PrMn4C4 (P42/n)

The starting structure is that of LaIr4B4 (P42/n), with La replaced by Pr, Ir replaced by Mn, and B replaced by C.

Method
VASP relaxed the atoms and the lattice in PBE, with PBE PAW potentials (C, Mn_pv, Pr_3), a 520 eV cutoff, Gaussian smearing of 0.1 eV and 4×4×7 k-points along the computed cell's own vectors. The spins are collinear and spin–orbit coupling is left out, so no moment has an orbital part. An atom's moment is the part within a sphere round it, so the atoms' moments needn't add up to the cell's. In a test, a search of spin orders like the one below ended with antiparallel spins for three in four known antiferromagnets, and with parallel ones for seven in eight ferromagnets.

Computing times, on virtual CPUs of a shared Intel Xeon server
Method | k-points | Work | Runs | Total CPU time
PBE (VASP) | 4×4×7 | 1 cell of 18 atoms, relaxed | 5 | 76 min
A total includes any relaxation, mostly from another method's geometry, and further runs for band edges, spin states, other properties or references, whose cells and meshes can differ.

The 4f electrons of Pr are frozen in the core, as in Pr³⁺, so no computed moment includes theirs. By Hund's rules the free ion has 3.2 μB, from spin and orbit together, and a crystal's field can lower that. The PBE formation energy is against the pure elements, each relaxed by the same method, and has no fitted corrections. In a test on known compounds, such values lay typically 0.05 eV per atom from measured enthalpies, and over 0.18 in one case of ten. It doesn't show whether the crystal is stable against other compounds.

Structure
The crystal is tetragonal (P42/n). Its 18-atom cell in POSCAR format:
PrMn4C4
1.0
7.0721 0 0
0 7.0721 0
0 0 3.6399
C Mn Pr
8 8 2
Direct
0.787 0.6693 0.6216
0.287 0.1693 0.8784
0.8307 0.287 0.1216
0.1693 0.713 0.1216
0.213 0.3307 0.6216
0.713 0.8307 0.8784
0.6693 0.213 0.3784
0.3307 0.787 0.3784
0.1024 0.3516 0.1238
0.8976 0.6484 0.1238
0.1484 0.6024 0.6238
0.6484 0.1024 0.8762
0.3976 0.1484 0.3762
0.6024 0.8516 0.3762
0.3516 0.8976 0.8762
0.8516 0.3976 0.6238
0.5 0.5 0
0 0 0.5

Spin moments in μB, without the 4f electrons of Pr, in the same order of atoms:
PBE: −0.01 −0.01 −0.01 −0.01 −0.01 −0.01 −0.01 −0.01 0.24 0.24 0.24 0.24 0.24 0.24 0.24 0.24 −0.02 −0.02

Results
Net spin moment of the 18-atom cell, without the 4f electrons of Pr: PBE gives 1.82 μB
Formation energy: PBE gives −0.019 eV/atom
Volume: PBE gives 10.11 Å³ per atom

In PBE the state given has parallel spins, and no gap or one of under 0.1 eV. Its spins started with sizes of 4 μB on Mn. The crystal was first relaxed from a start with parallel spins, and two other patterns of signs were then tried at that geometry. The first state is the one given. The nearest other had antiparallel spins that cancel, and lay 3 meV per atom of Mn above it. So small a difference leaves the true order open. The relaxation kept the symmetry of the atoms and their starting spins. Any distortions of under 0.02 Å were then averaged out.